Relaxed structures: WMoGeSi3

In WMoGeSi3, every Mo atom was replaced by Ti or Nb. Each began in the structure of WMoGeSi3, and the atoms and the lattice relaxed within its symmetry.

WMoGeSi3 (P4/mmm), relaxed in vdW-DF-cx (VASP):
{"group": "P4/mmm", "cell": {"a": 3.233, "c": 15.878}, "sites": [["Ge", "2h", 0.5, 0.5, 0.3304], ["Mo", "2g", 0, 0, 0.2463], ["Si", "2g", 0, 0, 0.0818], ["Si", "2g", 0, 0, 0.4188], ["Si", "2h", 0.5, 0.5, 0.1649], ["W", "1c", 0.5, 0.5, 0], ["W", "1d", 0.5, 0.5, 0.5]]}

WMoGeSi3 (P4/mmm), relaxed in MS2 (VASP):
{"group": "P4/mmm", "cell": {"a": 3.223, "c": 15.854}, "sites": [["Ge", "2h", 0.5, 0.5, 0.3305], ["Mo", "2g", 0, 0, 0.2462], ["Si", "2g", 0, 0, 0.0815], ["Si", "2g", 0, 0, 0.419], ["Si", "2h", 0.5, 0.5, 0.1646], ["W", "1c", 0.5, 0.5, 0], ["W", "1d", 0.5, 0.5, 0.5]]}

WMoGeSi3 (P4/mmm), relaxed in MS-B86bl (VASP):
{"group": "P4/mmm", "cell": {"a": 3.228, "c": 15.897}, "sites": [["Ge", "2h", 0.5, 0.5, 0.3304], ["Mo", "2g", 0, 0, 0.2462], ["Si", "2g", 0, 0, 0.0818], ["Si", "2g", 0, 0, 0.4188], ["Si", "2h", 0.5, 0.5, 0.1648], ["W", "1c", 0.5, 0.5, 0], ["W", "1d", 0.5, 0.5, 0.5]]}

WTiGeSi3 (P4/mmm), relaxed in PBEsol (our DFT code):
{"group": "P4/mmm", "cell": {"a": 3.208, "c": 16.299}, "sites": [["Ge", "2h", 0.5, 0.5, 0.3333], ["Si", "2g", 0, 0, 0.0815], ["Si", "2g", 0, 0, 0.4195], ["Si", "2h", 0.5, 0.5, 0.1611], ["Ti", "2g", 0, 0, 0.2464], ["W", "1c", 0.5, 0.5, 0], ["W", "1d", 0.5, 0.5, 0.5]]}

WTiGeSi3 (P4/mmm), relaxed in vdW-DF-cx (VASP):
{"group": "P4/mmm", "cell": {"a": 3.219, "c": 16.346}, "sites": [["Ge", "2h", 0.5, 0.5, 0.3333], ["Si", "2g", 0, 0, 0.0815], ["Si", "2g", 0, 0, 0.4195], ["Si", "2h", 0.5, 0.5, 0.1613], ["Ti", "2g", 0, 0, 0.2466], ["W", "1c", 0.5, 0.5, 0], ["W", "1d", 0.5, 0.5, 0.5]]}

WTiGeSi3 (P4/mmm), relaxed in MS-B86bl (VASP):
{"group": "P4/mmm", "cell": {"a": 3.217, "c": 16.413}, "sites": [["Ge", "2h", 0.5, 0.5, 0.3355], ["Si", "2g", 0, 0, 0.0811], ["Si", "2g", 0, 0, 0.4201], ["Si", "2h", 0.5, 0.5, 0.1605], ["Ti", "2g", 0, 0, 0.2467], ["W", "1c", 0.5, 0.5, 0], ["W", "1d", 0.5, 0.5, 0.5]]}

WTiGeSi3 (P4/mmm), relaxed in HSE06 (our DFT code):
{"group": "P4/mmm", "cell": {"a": 3.212, "c": 16.311}, "sites": [["Ge", "2h", 0.5, 0.5, 0.334], ["Si", "2g", 0, 0, 0.081], ["Si", "2g", 0, 0, 0.4201], ["Si", "2h", 0.5, 0.5, 0.1605], ["Ti", "2g", 0, 0, 0.2462], ["W", "1c", 0.5, 0.5, 0], ["W", "1d", 0.5, 0.5, 0.5]]}

WNbGeSi3 (P4/mmm), relaxed in PBEsol (our DFT code):
{"group": "P4/mmm", "cell": {"a": 3.247, "c": 16.21}, "sites": [["Ge", "2h", 0.5, 0.5, 0.3337], ["Nb", "2g", 0, 0, 0.2466], ["Si", "2g", 0, 0, 0.0804], ["Si", "2g", 0, 0, 0.4201], ["Si", "2h", 0.5, 0.5, 0.1619], ["W", "1c", 0.5, 0.5, 0], ["W", "1d", 0.5, 0.5, 0.5]]}

WNbGeSi3 (P4/mmm), relaxed in vdW-DF-cx (VASP):
{"group": "P4/mmm", "cell": {"a": 3.258, "c": 16.25}, "sites": [["Ge", "2h", 0.5, 0.5, 0.3335], ["Nb", "2g", 0, 0, 0.2468], ["Si", "2g", 0, 0, 0.0805], ["Si", "2g", 0, 0, 0.4201], ["Si", "2h", 0.5, 0.5, 0.1621], ["W", "1c", 0.5, 0.5, 0], ["W", "1d", 0.5, 0.5, 0.5]]}

WNbGeSi3 (P4/mmm), relaxed in MS2 (VASP):
{"group": "P4/mmm", "cell": {"a": 3.251, "c": 16.242}, "sites": [["Ge", "2h", 0.5, 0.5, 0.3341], ["Nb", "2g", 0, 0, 0.2466], ["Si", "2g", 0, 0, 0.08], ["Si", "2g", 0, 0, 0.4205], ["Si", "2h", 0.5, 0.5, 0.1615], ["W", "1c", 0.5, 0.5, 0], ["W", "1d", 0.5, 0.5, 0.5]]}

WNbGeSi3 (P4/mmm), relaxed in MS-B86bl (VASP):
{"group": "P4/mmm", "cell": {"a": 3.253, "c": 16.271}, "sites": [["Ge", "2h", 0.5, 0.5, 0.3353], ["Nb", "2g", 0, 0, 0.2472], ["Si", "2g", 0, 0, 0.0805], ["Si", "2g", 0, 0, 0.4203], ["Si", "2h", 0.5, 0.5, 0.1622], ["W", "1c", 0.5, 0.5, 0], ["W", "1d", 0.5, 0.5, 0.5]]}

WNbGeSi3 (P4/mmm), relaxed in HSE06 (our DFT code):
{"group": "P4/mmm", "cell": {"a": 3.253, "c": 16.189}, "sites": [["Ge", "2h", 0.5, 0.5, 0.3334], ["Nb", "2g", 0, 0, 0.2465], ["Si", "2g", 0, 0, 0.08], ["Si", "2g", 0, 0, 0.4205], ["Si", "2h", 0.5, 0.5, 0.1622], ["W", "1c", 0.5, 0.5, 0], ["W", "1d", 0.5, 0.5, 0.5]]}
